Relaxed structures: Cu2O

Biaxial strain was applied to Cu2O in the (001) plane. Positive strain is tensile. The atoms and the rest of the lattice relaxed, so that the only stress is the imposed one.

Cu2O (Pn-3m), -0.75% biaxial strain in the (001) plane, relaxed in PBEsol (VASP):
{"group": "P4_2/nnm", "origin": 2, "cell": {"a": 4.2, "c": 4.289}, "sites": [["Cu", "4f", 0, 0, 0], ["O", "2b", 0.25, 0.75, 0.75]]}

Cu2O (Pn-3m), +0.75% biaxial strain in the (001) plane, relaxed in PBEsol (VASP):
{"group": "P4_2/nnm", "origin": 2, "cell": {"a": 4.264, "c": 4.175}, "sites": [["Cu", "4f", 0, 0, 0], ["O", "2b", 0.25, 0.75, 0.75]]}
